Computed properties of HfV3NbC5 (I4mm)

This crystal was modelled from HfTa3NbC5 (I4mm; itself made from TaC by substitution) by replacing Ta by V.

Method
Structure relaxed by PBEsol in the program Quantum ESPRESSO. Relaxed separately: the machine-learned potential MACE-MPA-0.

Computing times, on virtual CPUs of a shared server
Method | k-points | One run
PBEsol (Quantum ESPRESSO) | 9×9×9 | 3.6 min on 8 CPUs
r2SCAN (VASP) | 9×9×9 | not given
MACE-MPA-0 | n/a | under 1 s on 1 CPU
One run is the wall time to compute the 10-atom cell from scratch, at fixed geometry with those k-points, plus any analysis of its bands, orbitals and charges, which differs between methods.

The density of states is a broadened average over interpolated bands, and can be 20% or more from the value at the Fermi level itself. The formation energy's elemental references include diamond-cubic C.

Structure
The crystal is tetragonal (I4mm). Its primitive cell in extended XYZ format, in Å:
10
Lattice="0 0 3.0617 0 -3.0617 0 10.6807 1.5308 1.5308" pbc="T T T"
C 8.424 -1.531 1.531
C 6.298 0 3.062
C 4.282 -1.531 1.531
C 2.287 0 3.062
C 0.059 -1.531 1.531
Nb 8.437 0 3.062
Hf 0.078 0 3.062
V 6.281 -1.531 1.531
V 4.288 0 3.062
V 2.289 -1.531 1.531

Stability
At 0 K, MACE-MPA-0 finds no imaginary vibration in a supercell of 40 atoms.

Properties
Formation energy (eV/atom): PBEsol gives −0.539, MACE-MPA-0 gives −0.454
Volume per atom (Å³): PBEsol gives 10.01, MACE-MPA-0 gives 10.33
Bulk modulus (GPa): MACE-MPA-0 gives 288
Density of states at E_F (states/eV per atom): PBEsol gives 0.49

It has no band gap in PBEsol, and the states at the Fermi level are mainly V d.